InBSb2 (Pmm2)

InBSb2 was derived from InGaSb2 (Pmm2; itself made from InSb by substitution) by replacing Ga by B.

PBEsol: plane-wave DFT (our DFT code), gave the structure
HSE06: hybrid DFT (our DFT code), relaxed for itself

Computing times, on virtual CPUs of a shared AMD EPYC server
Method | k-points | One run
PBEsol (our DFT code) | 7×7×13 | 38 s on 1 CPU
HSE06 (our DFT code) | 6×6×11 | 76 s on 4 CPUs
One run is the wall time to compute the 4-atom cell from scratch, at fixed geometry with those k-points, plus any analysis of its bands, orbitals and charges, which differs between methods.

A machine-learned potential finds that this structure, once disturbed, distorts and gains at least 566 meV per atom. The relaxed crystal lies within 0.1 Å of the higher symmetry P-4m2. In a test of crystals so near a higher symmetry, about one in twenty had stopped over 1 meV per atom short of its minimum. The Fermi velocity is from interpolated bands, which at times puts it 10 to 20% too low. HSE06 tends to make a metal's bands too wide and its moments too large, so a GGA is often nearer to measurement. The density of states is a broadened average over interpolated bands, and can be 20% or more from the value at the Fermi level itself.

The crystal is orthorhombic (Pmm2). Its primitive cell in JSON:
{"lattice_angstrom": [[5.3593, 0.0, 0.0], [0.0, 5.3938, 0.0], [0.0, 0.0, 3.1018]], "species": ["B", "In", "Sb", "Sb"], "fractional": [[0.0, 0.0, 0.003], [0.5, 0.5, 0.9886], [0.0, 0.5, 0.2586], [0.5, 0.0, 0.7498]]}

Property | PBEsol | HSE06
Formation energy (eV/atom) | 0.907 | 0.975
Volume per atom (Å³) | 22.42 | 22.75
Density of states at E_F (states/eV per atom) | 0.42 | 0.35
Highest phonon at Γ (cm⁻¹) | 211 | 214
Mean Fermi velocity (10⁵ m/s) | 9.0 | 11.3

It has no band gap in PBEsol, and the states at the Fermi level are mainly Sb p and B p. It has none in HSE06 either. With 10×10×17 k-points in place of 7×7×13, PBEsol gives a mean Fermi velocity of 10.7 × 10⁵ m/s. PBEsol in the program VASP has no result, as its relaxation didn't settle in 14 steps. r2SCAN in the program VASP has no result, as its relaxation didn't settle in 14 steps.

At 0 K, PBEsol finds it unstable, with imaginary vibration at the zone centre (down to 184i cm⁻¹). In PBEsol it is unstable against its elements.